Computed properties of WRhNi2 (P4/mmm)

This crystal was built from TaRhNi2 (P4/mmm) by replacing Ta by W.

How was it computed?
Structure relaxed by r2SCAN in our DFT code. Relaxed separately: the hybrid HSE06 (our DFT code), PBEsol (our DFT code) and the machine-learned potential PET-OMat-S.

Computing times, on virtual CPUs of a shared AMD EPYC server
Method | k-points | One run
r2SCAN (our DFT code) | 10×10×10 | 47 s on 1 CPU
r2SCAN (VASP) | 10×10×10 | not given
PBEsol (our DFT code) | 10×10×10 | 24 s on 1 CPU
v2-sregTM (VASP) | 10×10×10 | not given
r2SCAN+rVV10 (our DFT code) | 10×10×10 | 20 s on 1 CPU
HSE06 (our DFT code) | 8×8×8 | 58 s on 2 CPUs
RPA@PBEsol (VASP) | n/a | not given
PET-OMat-S | n/a | under 1 s on 1 CPU
One run is the wall time to compute the 4-atom cell from scratch, at fixed geometry with those k-points, plus any analysis of its bands, orbitals and charges, which differs between methods. The RPA's time for a cell covers about twenty starts of its program, on the primitive cell and several k-meshes, which count as one run.

The properties listed below are for a state with no moment on Ni. HSE06 tends to make a metal's bands too wide and its moments too large, so a GGA is often nearer to measurement. The density of states is a broadened average over interpolated bands, and can be 20% or more from the value at the Fermi level itself.

What does the calculation predict?
Formation energy (eV/atom): r2SCAN gives 0.008, HSE06 gives 0.070, PBEsol gives −0.049, PET-OMat-S gives −0.040
Volume per atom (Å³): r2SCAN gives 12.54, HSE06 gives 12.42, PBEsol gives 12.42, PET-OMat-S gives 12.86
Bulk modulus (GPa): r2SCAN gives 278, HSE06 gives 281, PBEsol gives 283, PET-OMat-S gives 236
Density of states at E_F (states/eV per atom): r2SCAN gives 1.28, HSE06 gives 0.92, PBEsol gives 1.35
Shear modulus (GPa): r2SCAN gives 91, HSE06 gives 78, PBEsol gives 91, PET-OMat-S gives 76
Debye temperature from elasticity (K): r2SCAN gives 376, HSE06 gives 348, PBEsol gives 376, PET-OMat-S gives 346

It has no band gap in r2SCAN, and the states at the Fermi level are mainly W d and Ni d. It has none in HSE06 either.

What is known of its stability?
At 0 K, PBEsol finds no imaginary vibration at the zone centre. The RPA's numerical error is about 5 meV per atom in a crystal with a clear gap and 15 in one without, or at times three times that, so it doesn't resolve smaller differences. Its formation energies count from magnetic elements whose own energies can be 0.1 to 0.2 eV per atom off. In RPA@PBEsol (VASP), at the r2SCAN geometry and so with some strain energy, this crystal's formation energy from the elements is −0.003 eV/atom.

Where are the atoms?
data_WRhNi2
_symmetry_space_group_name_H-M 'P4/mmm'
_symmetry_Int_Tables_number 123
_cell_length_a 3.688
_cell_length_b 3.688
_cell_length_c 3.687
_cell_angle_alpha 90
_cell_angle_beta 90
_cell_angle_gamma 90
loop_
_atom_site_label
_atom_site_fract_x
_atom_site_fract_y
_atom_site_fract_z
Ni1 0 0.5 0.5
Rh1 0.5 0.5 0
W1 0 0 0